Relaxed structures: Al2NP

A uniaxial stress strained Al2NP along [1-100]. Positive strain is tensile. Indices refer to the conventional cell of the ordered crystal (R3m). The atoms and the rest of the lattice relaxed, so that the only stress is the imposed one.

Al2NP (R3m), -0.5% uniaxial strain along [1-100], relaxed in r2SCAN (VASP):
{"group": "Cm", "cell": {"a": 5.96, "b": 3.464, "c": 6.114, "beta": 108.8}, "sites": [["Al", "2a", 0.0122, 0.5, 0.5359], ["Al", "2a", 0.4845, 0.5, 0.9547], ["N", "2a", 0.3756, 0.5, 0.6272], ["P", "2a", 0.3777, 0, 0.1323]]}

Al2NP (R3m), -0.5% uniaxial strain along [1-100], relaxed in PBEsol (VASP):
{"group": "Cm", "cell": {"a": 5.937, "b": 3.453, "c": 6.138, "beta": 108.61}, "sites": [["Al", "2a", 0.0127, 0.5, 0.5375], ["Al", "2a", 0.4836, 0.5, 0.9524], ["N", "2a", 0.3753, 0.5, 0.6257], ["P", "2a", 0.3784, 0, 0.1345]]}

Al2NP (R3m), -0.5% uniaxial strain along [1-100], relaxed in LDA (CP2K):
{"group": "Cm", "cell": {"a": 5.898, "b": 3.433, "c": 6.073, "beta": 108.66}, "sites": [["Al", "2a", 0.0126, 0.5, 0.5371], ["Al", "2a", 0.4838, 0.5, 0.9535], ["N", "2a", 0.3755, 0.5, 0.6264], ["P", "2a", 0.378, 0, 0.1331]]}

Al2NP (R3m), +0.5% uniaxial strain along [1-100], relaxed in r2SCAN (VASP):
{"group": "Cm", "cell": {"a": 6.019, "b": 3.452, "c": 6.125, "beta": 109.29}, "sites": [["Al", "2a", 0.0146, 0, 0.045], ["Al", "2a", 0.4883, 0, 0.464], ["N", "2a", 0.1242, 0, 0.3729], ["P", "2a", 0.1229, 0.5, 0.8682]]}

Al2NP (R3m), +0.5% uniaxial strain along [1-100], relaxed in PBEsol (VASP):
{"group": "Cm", "cell": {"a": 5.997, "b": 3.438, "c": 6.15, "beta": 109.18}, "sites": [["Al", "2a", 0.0152, 0, 0.0471], ["Al", "2a", 0.4878, 0, 0.4625], ["N", "2a", 0.1248, 0, 0.3744], ["P", "2a", 0.1223, 0.5, 0.866]]}

Al2NP (R3m), +0.5% uniaxial strain along [1-100], relaxed in LDA (CP2K):
{"group": "Cm", "cell": {"a": 5.957, "b": 3.416, "c": 6.086, "beta": 109.22}, "sites": [["Al", "2a", 0.0148, 0, 0.046], ["Al", "2a", 0.4879, 0, 0.4629], ["N", "2a", 0.1245, 0, 0.3736], ["P", "2a", 0.1228, 0.5, 0.8674]]}

Al2NP (R3m), +1% uniaxial strain along [1-100], relaxed in r2SCAN (VASP):
{"group": "Cm", "cell": {"a": 6.049, "b": 3.447, "c": 6.129, "beta": 109.5}, "sites": [["Al", "2a", 0.0142, 0, 0.0448], ["Al", "2a", 0.4886, 0, 0.4639], ["N", "2a", 0.124, 0, 0.3729], ["P", "2a", 0.1232, 0.5, 0.8685]]}

Al2NP (R3m), +1% uniaxial strain along [1-100], relaxed in LDA (GPAW):
{"group": "Cm", "cell": {"a": 5.988, "b": 3.409, "c": 6.117, "beta": 109.43}, "sites": [["Al", "2a", 0.0146, 0, 0.0466], ["Al", "2a", 0.488, 0, 0.4627], ["N", "2a", 0.1248, 0, 0.3744], ["P", "2a", 0.1226, 0.5, 0.8663]]}

Al2NP (R3m), +1% uniaxial strain along [1-100], other dimensions held, relaxed in r2SCAN (VASP):
{"group": "Cm", "cell": {"a": 6.049, "b": 3.458, "c": 6.126, "beta": 109.22}, "sites": [["Al", "2a", 0.0144, 0, 0.0447], ["Al", "2a", 0.4881, 0, 0.464], ["N", "2a", 0.1237, 0, 0.3727], ["P", "2a", 0.1237, 0.5, 0.8686]]}

Al2NP (R3m), +1% uniaxial strain along [1-100], other dimensions held, relaxed in PBEsol (VASP):
{"group": "Cm", "cell": {"a": 6.027, "b": 3.445, "c": 6.152, "beta": 109.06}, "sites": [["Al", "2a", 0.015, 0, 0.0467], ["Al", "2a", 0.4874, 0, 0.4626], ["N", "2a", 0.1242, 0, 0.3741], ["P", "2a", 0.1234, 0.5, 0.8666]]}

Al2NP (R3m), +1% uniaxial strain along [1-100], other dimensions held, relaxed in LDA (CP2K):
{"group": "Cm", "cell": {"a": 5.987, "b": 3.422, "c": 6.088, "beta": 109.14}, "sites": [["Al", "2a", 0.0147, 0, 0.0457], ["Al", "2a", 0.4876, 0, 0.463], ["N", "2a", 0.124, 0, 0.3734], ["P", "2a", 0.1237, 0.5, 0.8679]]}
